Monoclinic WMo2VO8 from first principles

This crystal was built from WTi2VO8 (P2/m; itself made from TiO2 by substitution) by replacing Ti by Mo.

Method
VASP relaxed the cell in r2SCAN, with PBE PAW potentials (O, V_sv, Mo_sv, W_sv), a 520 eV cutoff, Gaussian smearing of 0.1 eV.

Computing times, on virtual CPUs of a shared Intel Xeon server
Method | k-points | One run
r2SCAN (VASP) | 7×10×3 | not given
r2SCAN (GPAW) | 7×10×3 | 8.1 min on 8 CPUs
TM (VASP) | 7×10×3 | not given
PBEsol+DMFT (w2dynamics) | 12×8×4 | not given
One run is the wall time to compute the 12-atom cell from scratch, at fixed geometry with those k-points, plus any analysis of its bands, orbitals and charges, which differs between methods. DMFT's k-points and times are for primitive cells, which can have fewer atoms, and one run covers its bands and all the iterations of its loop.

The density of states is a broadened average over interpolated bands, and can be 20% or more from the value at the Fermi level itself.

Structure
The crystal is monoclinic (P2/m). Its primitive cell in JSON:
{"lattice_angstrom": [[4.8489, 0.0, 0.0161], [0.0, 2.7269, 0.0], [0.0316, 0.0, 9.6846]], "species": ["O", "O", "O", "O", "O", "O", "O", "O", "Mo", "Mo", "V", "W"], "fractional": [[0.7143, 0.5, 0.3643], [0.7784, 0.0, 0.1089], [0.1984, 0.0, 0.3972], [0.2761, 0.5, 0.1436], [0.7239, 0.5, 0.8564], [0.8016, 0.0, 0.6028], [0.2216, 0.0, 0.8911], [0.2857, 0.5, 0.6357], [0.4933, 0.0, 0.2606], [0.5067, 0.0, 0.7394], [0.0, 0.5, 0.5], [0.0, 0.5, 0.0]]}

Properties
Formation energy (eV/atom): r2SCAN gives −2.201
Volume per atom (Å³): r2SCAN gives 10.67
Density of states within 0.4 eV of E_F (states/eV per atom): r2SCAN gives 0.46

It has no band gap in r2SCAN, and the states at the Fermi level are mainly Mo d and V d. The machine-learned potential CHGNet 0.3.0 has no result, as it relaxes the crystal to another structure. Dynamical mean-field theory (PBEsol+DMFT in w2dynamics; U = 3.7 eV and J = 0.53 eV on Mo d; U = 5.8 eV and J = 0.64 eV on V d; a static U of 8 eV on O p) describes the paramagnet at 600 K. Such results depend on U and J, and some true Mott insulators stay metals. The paramagnet is a bad metal, in which d electrons of V scatter too strongly to form quasiparticles, so it has no mass enhancement. It has unscreened d moments of up to 1.6 μB.